Magnetic moments of Gd3Pt7B2 (R-3m)

The starting structure is that of Eu3Pt7B2 (R-3m), with Eu replaced by Gd.

Method
VASP relaxed the atoms and the lattice in PBE+U, with PBE PAW potentials (B, Gd, Pt), a 520 eV cutoff, Gaussian smearing of 0.1 eV, U = 6 eV on Gd f and 6×6×6 k-points along the computed cell's own vectors. The spins are collinear and spin–orbit coupling is left out, so no moment has an orbital part. An atom's moment is the part within a sphere round it, so the atoms' moments needn't add up to the cell's. In a test, a search of spin orders like the one below ended with antiparallel spins for three in four known antiferromagnets, and with parallel ones for seven in eight ferromagnets.

Computing times, on virtual CPUs of a shared Intel Xeon server
Method | k-points | Work | Runs | Total CPU time
PBE+U (VASP) | 6×6×6 | 1 cell of 12 atoms, relaxed | 6 | 18 h
A total includes any relaxation, mostly from another method's geometry, and further runs for band edges, spin states, other properties or references, whose cells and meshes can differ.

The PBE+U formation energy is against the pure elements, each relaxed by the same method, and has no fitted corrections. In a test on known compounds, such values lay typically 0.05 eV per atom from measured enthalpies, and over 0.18 in one case of ten. It doesn't show whether the crystal is stable against other compounds.

Structure
The crystal is trigonal, R-3m (No. 166, hexagonal axes), with a = 5.516 Å, c = 23.109 Å. These and the sites are of the conventional cell, and the computed one has 12 atoms.

Element | Site | Position | Spin moment in PBE+U (μB)
B | 6c | 0, 0, 0.3320 | 0.00
Gd | 6c | 0, 0, 0.1442 | 6.93
Gd | 3a | 0, 0, 0 | 6.92
Pt | 18h | 0.5001, 0.0001, 0.0667 | −0.03
Pt | 3b | 0, 0, 1/2 | −0.02

Results
Net spin moment of the 12-atom cell: PBE+U gives 21.57 μB
Formation energy: PBE+U gives −0.885 eV/atom
Volume: PBE+U gives 16.92 Å³ per atom

In PBE+U the state given has parallel spins, and no gap or one of under 0.1 eV. Its spins started with sizes of 7 μB on Gd. The crystal was first relaxed from a start with parallel spins, and two other patterns of signs were then tried at that geometry. The first state is the one given. The nearest other had antiparallel spins that cancel, and lay 5 meV per atom of Gd above it. So small a difference leaves the true order open. The relaxation kept the symmetry of the atoms and their starting spins. Any distortions of under 0.02 Å were then averaged out.